Magnetic moments of Er2Fe8Co13B6 (Fm-3m)

The starting structure is that of Hf2Co21B6 (Fm-3m), with Hf replaced by Er, and the Co on one of its sites replaced by Fe.

VASP relaxed the atoms and the lattice in PBE, with PBE PAW potentials (B, Fe_pv, Co, Er_3), a 520 eV cutoff, Gaussian smearing of 0.1 eV and 4×4×4 k-points along the computed cell's own vectors. The spins are collinear and spin–orbit coupling is left out, so no moment has an orbital part. An atom's moment is the part within a sphere round it, so the atoms' moments needn't add up to the cell's. In a test, such moments on V to Ni lay typically 0.2 to 0.4 μB from measured ordered moments.

Computing times, on virtual CPUs of a shared server
Method | k-points | Work | Runs | Total CPU time
PBE (VASP) | 4×4×4 | 1 cell of 29 atoms, relaxed | 2 | 56 min
A total includes any relaxation, mostly from another method's geometry, and further runs for band edges, spin states, other properties or references, whose cells and meshes can differ.

The 4f electrons of Er are frozen in the core, as in Er³⁺, so no computed moment includes theirs. By Hund's rules the free ion has 9 μB, from spin and orbit together, and a crystal's field can lower that. The PBE formation energy is against the pure elements, each relaxed by the same method, and has no fitted corrections. In a test on known compounds, such values lay typically 0.05 eV per atom from measured enthalpies, and over 0.18 in one case of ten. It doesn't show whether the crystal is stable against other compounds.

The crystal is cubic, Fm-3m (No. 225), with a = 10.717 Å. These and the sites are of the conventional cell, and the computed one has 29 atoms.

Element | Site | Position | Spin moment in PBE, without the 4f electrons of Er (μB)
B | 24e | 0, 0, 0.2667 | −0.11
Fe | 32f | 0.1108, 0.1108, 0.3892 | 1.88
Co | 4a | 0, 0, 0 | 1.69
Co | 48h | 0, 0.1689, 0.1689 | 1.35
Er | 8c | 1/4, 1/4, 1/4 | −0.28

Property | Method and value
Net spin moment of the 29-atom cell, without the 4f electrons of Er | PBE gives 31.32 μB
Formation energy | PBE gives −0.176 eV/atom
Volume | PBE gives 10.61 Å³ per atom

In PBE the state given has parallel spins, and no gap or one of under 0.1 eV. Its spins started with sizes of 3 μB on Fe and 2.5 μB on Co. The crystal was relaxed from a start with parallel spins. No other order was tried, so the true one is left open. The relaxation kept the symmetry of the atoms and their starting spins. Any distortions of under 0.02 Å were then averaged out.